Computed properties of BaIr2Sn5 (Immm)

BaIr2Sn5 was derived from BaIr2In5 (Immm) by replacing In by Sn.

The geometry is from r2SCAN (VASP, 520 eV cutoff) under symmetry constraints. Values from PBEsol (Quantum ESPRESSO) and the machine-learned potential MACE-MPA-0 follow a separate relaxation.

Computing times, on virtual CPUs of a shared Intel Xeon server
Method | k-points | One run
r2SCAN (VASP) | 10×10×10 | not given
PBEsol (Quantum ESPRESSO) | 10×10×10 | 10 min on 16 CPUs
MACE-MPA-0 | n/a | under 1 s on 1 CPU
One run is the wall time to compute the 8-atom cell from scratch, at fixed geometry with those k-points, plus any analysis of its bands, orbitals and charges, which differs between methods.

The density of states is a broadened average over interpolated bands, and can be 20% or more from the value at the Fermi level itself.

The crystal is orthorhombic (Immm). Its primitive cell in JSON:
{"lattice_angstrom": [[-2.2383, 3.7921, 5.9681], [2.2383, -3.7921, 5.9681], [2.2383, 3.7921, -5.9681]], "species": ["Sn", "Sn", "Sn", "Sn", "Sn", "Ba", "Ir", "Ir"], "fractional": [[0.5, 0.0, 0.5], [0.5527, 0.3415, 0.2112], [0.4473, 0.6585, 0.7888], [0.1303, 0.3415, 0.7888], [0.8697, 0.6585, 0.2112], [0.0, 0.0, 0.0], [0.2905, 0.7905, 0.5], [0.7095, 0.2095, 0.5]]}

Method | Formation energy (eV/atom) | Volume per atom (Å³) | Bulk modulus (GPa) | Density of states at E_F (states/eV per atom)
r2SCAN | −0.363 | 25.33 | n/a | 0.37
PBEsol | −0.363 | 24.57 | n/a | 0.41
MACE-MPA-0 | −0.336 | 25.22 | 64 | n/a

It has no band gap in r2SCAN, and the states at the Fermi level are mainly Ir d and Sn p.

At 0 K, MACE-MPA-0 finds a vibration that is very soft or unstable.